Relaxed structures: RbMgBO3

One point defect at a time was put into RbMgBO3: Rb vacancy; Mg vacancy. The perfect cell has 36 atoms. Its lattice was held, and the atoms relaxed.

A neutral Rb vacancy in RbMgBO3 (P63/mmc), 36-atom cell, spin-polarized, relaxed in r2SCAN (VASP):
{"group": "R32", "cell": {"a": 9.238, "c": 16.964}, "sites": [["B", "3a", 0, 0, 0], ["B", "6c", 0, 0, 0.3374], ["B", "9e", 0, 0.6734, 0.5], ["Mg", "18f", 0.0009, 0.3191, 0.5831], ["O", "9d", 0, 0.152, 0], ["O", "9e", 0, 0.5217, 0.5], ["O", "18f", 0.0013, 0.1524, 0.3342], ["O", "18f", 0.0066, 0.5156, 0.1668], ["Rb", "6c", 0, 0, 0.1692], ["Rb", "9d", 0, 0.668, 0]]}

A neutral Rb vacancy in RbMgBO3 (P63/mmc), 36-atom cell, spin-polarized, relaxed in PBEsol (VASP):
{"group": "R32", "cell": {"a": 9.224, "c": 16.946}, "sites": [["B", "3a", 0, 0, 0], ["B", "6c", 0, 0, 0.3366], ["B", "9e", 0, 0.6724, 0.5], ["Mg", "18f", 0.0004, 0.3203, 0.5831], ["O", "9d", 0, 0.1525, 0], ["O", "9e", 0, 0.52, 0.5], ["O", "18f", 0.0012, 0.1529, 0.3336], ["O", "18f", 0.0057, 0.5151, 0.1668], ["Rb", "6c", 0, 0, 0.1688], ["Rb", "9d", 0, 0.6679, 0]]}

A neutral Mg vacancy in RbMgBO3 (P63/mmc), 36-atom cell, spin-polarized, relaxed in r2SCAN (VASP):
{"group": "R-3", "cell": {"a": 9.238, "c": 16.964}, "sites": [["B", "18f", 0.0005, 0.6495, 0.4051], ["Mg", "3a", 0, 0, 0], ["Mg", "6c", 0, 0, 0.1646], ["Mg", "6c", 0, 0, 0.33], ["O", "18f", 0.0001, 0.7933, 0.3861], ["O", "18f", 0.012, 0.8299, 0.7542], ["O", "18f", 0.0145, 0.182, 0.9195], ["Rb", "18f", 0.0005, 0.3115, 0.4334]]}

A neutral Mg vacancy in RbMgBO3 (P63/mmc), 36-atom cell, spin-polarized, relaxed in PBEsol (VASP):
{"group": "R-3", "cell": {"a": 9.224, "c": 16.946}, "sites": [["B", "18f", 0.0004, 0.6504, 0.4055], ["Mg", "3a", 0, 0, 0], ["Mg", "6c", 0, 0, 0.1648], ["Mg", "6c", 0, 0, 0.3309], ["O", "18f", 0.0001, 0.2054, 0.6134], ["O", "18f", 0.0116, 0.8298, 0.7544], ["O", "18f", 0.0138, 0.1814, 0.9192], ["Rb", "18f", 0.0007, 0.3126, 0.4328]]}
